Crystal record: PrNiIn3Sn (Cmcm)

The starting structure is that of LaNiIn4 (Cmcm), with La replaced by Pr, and the In on one of its sites replaced by Sn.

VASP relaxed the atoms and the lattice in PBE, with PBE PAW potentials (Ni_pv, In_d, Sn_d, Pr_3), a 520 eV cutoff, Gaussian smearing of 0.1 eV and 6×4×6 k-points along the computed cell's own vectors. The spins are collinear and spin–orbit coupling is left out, so no moment has an orbital part. An atom's moment is the part within a sphere round it, so the atoms' moments needn't add up to the cell's.

Computing times, on virtual CPUs of a shared server
Method | k-points | Work | Runs | Total CPU time
PBE (VASP) | 6×4×6 | 1 cell of 12 atoms, relaxed | 6 | 9 h
A total includes any relaxation, mostly from another method's geometry, and further runs for band edges, spin states, other properties or references, whose cells and meshes can differ.

The 4f electrons of Pr are frozen in the core, as in Pr³⁺, so no computed moment includes theirs. By Hund's rules the free ion has 3.2 μB, from spin and orbit together, and a crystal's field can lower that. The PBE formation energy is against the pure elements, each relaxed by the same method, and has no fitted corrections. In a test on known compounds, such values lay typically 0.05 eV per atom from measured enthalpies, and over 0.18 in one case of ten. It doesn't show whether the crystal is stable against other compounds.

The crystal is orthorhombic, Cmcm (No. 63), with a = 4.525 Å, b = 16.883 Å, c = 7.358 Å. These and the sites are of the conventional cell, and the computed one has 12 atoms.

Element | Site | Position | Spin moment in PBE, without the 4f electrons of Pr (μB)
Ni | 4c | 0, 0.2236, 1/4 | 0.00
In | 4b | 0, 1/2, 0 | 0.00
In | 8f | 0, 0.6891, 0.0457 | 0.00
Sn | 4c | 0, 0.0751, 1/4 | 0.00
Pr | 4c | 0, 0.1155, 3/4 | 0.00

Net spin moment of the 12-atom cell, without the 4f electrons of Pr: PBE gives 0.00 μB
Formation energy: PBE gives −0.373 eV/atom
Volume: PBE gives 23.42 Å³ per atom

In PBE the state given has no atom with a moment of 0.1 μB or more, and no gap or one of under 0.1 eV. Its spins started with sizes of 1.5 μB on Ni. The crystal was first relaxed from a start with parallel spins, and two other patterns of signs were then tried at that geometry. Both ended with much the same moments as the first. An order that wasn't tried may lie lower. The relaxation kept the symmetry of the atoms and their starting spins. Any distortions of under 0.02 Å were then averaged out.